Tetragonal Cu2BiAlSe4 from first principles

Cu2BiAlSe4 was derived from Cu2BiInSe4 (I-42m) by replacing In by Al.

HSE06: hybrid DFT (VASP), gave the structure
r2SCAN: meta-GGA DFT (VASP), relaxed for itself
PBE0: hybrid DFT (VASP), at the HSE06 geometry

Computing times, on virtual CPUs of a shared Intel Xeon server
Method | k-points | One run
HSE06 (VASP) | 3×3×3 | 4 min on 12 CPUs
r2SCAN (VASP) | 6×6×6 | 3.5 min on 6 CPUs
PBE0 (VASP) | 3×3×3 | 2.5 min on 8 CPUs
One run is the wall time to compute the 8-atom cell from scratch, at fixed geometry with those k-points, plus any analysis of its bands, orbitals and charges, which differs between methods. Semilocal runs correct the energies, forces and stresses of HSE06 (VASP) for a coarse k-mesh, and a single run's time leaves them out.

The PBE0 k-mesh misses a band edge, which was reached by a step of 0.31 eV along the r2SCAN bands. Spin-orbit coupling is left out of the properties listed below, though the crystal holds Bi. Optical values are for the mean permittivity over polarisations, from direct transitions, broadened by 0.1 eV or more, and lack excitons, local fields and phonons. They have a k-mesh of their own (10×10×10), which can leave them a few per cent off. For PBE0 they come from the transitions of r2SCAN, all moved by the difference between the direct gaps, which can jump by a few tenths of an eV where that gap changes its k-point or its bands. For HSE06 they come from its own bands, often on a coarser mesh. The onset of absorption is not the band gap. In tests on known crystals, it was typically 23% too low in PBEsol and 8% too low in r2SCAN, but 9% too high with the hybrid HSE06. In tests on transparent crystals, the index at 589 nm was typically 11% too high in PBEsol and 6% too high in r2SCAN, and 3 or 4% off with the hybrid HSE06. PBE0 is a global hybrid on PBE. PBE0 typically makes a semiconductor's gap 0.5 eV too wide. The HSE06 k-mesh is coarse, which can put its gap about 0.05 eV off.

{"space_group": "I-42m (No. 121)", "abc_angstrom": [5.936, 5.936, 11.287], "angles": [90, 90, 90], "sites": [["Cu", "4d", 0, 0.5, 0.25], ["Se", "8i", 0.2816, 0.2816, 0.1375], ["Al", "2b", 0, 0, 0.5], ["Bi", "2a", 0, 0, 0]]}

Al has 4 Se at 2.40 Å; Cu has 4 Se at 2.47 Å; Bi has 4 Se at 2.83 Å.

Property | Method and value
Band gap (eV) | HSE06 gives 0.87, r2SCAN gives 0.43, PBE0 gives 1.54
Formation energy (eV/atom) | HSE06 gives −0.517, r2SCAN gives −0.471
Volume per atom (Å³) | HSE06 gives 24.86, r2SCAN gives 24.47
Onset of strong absorption (10 per μm), in eV | HSE06 gives 2.09, r2SCAN gives 1.64, PBE0 gives 2.91
Reflectance at 589 nm (%) | HSE06 gives 32.1, r2SCAN gives 36.5, PBE0 gives 26.1
Refractive index at 589 nm | HSE06 gives 3.53, r2SCAN gives 3.72, PBE0 gives 3.09

In HSE06 the gap is indirect.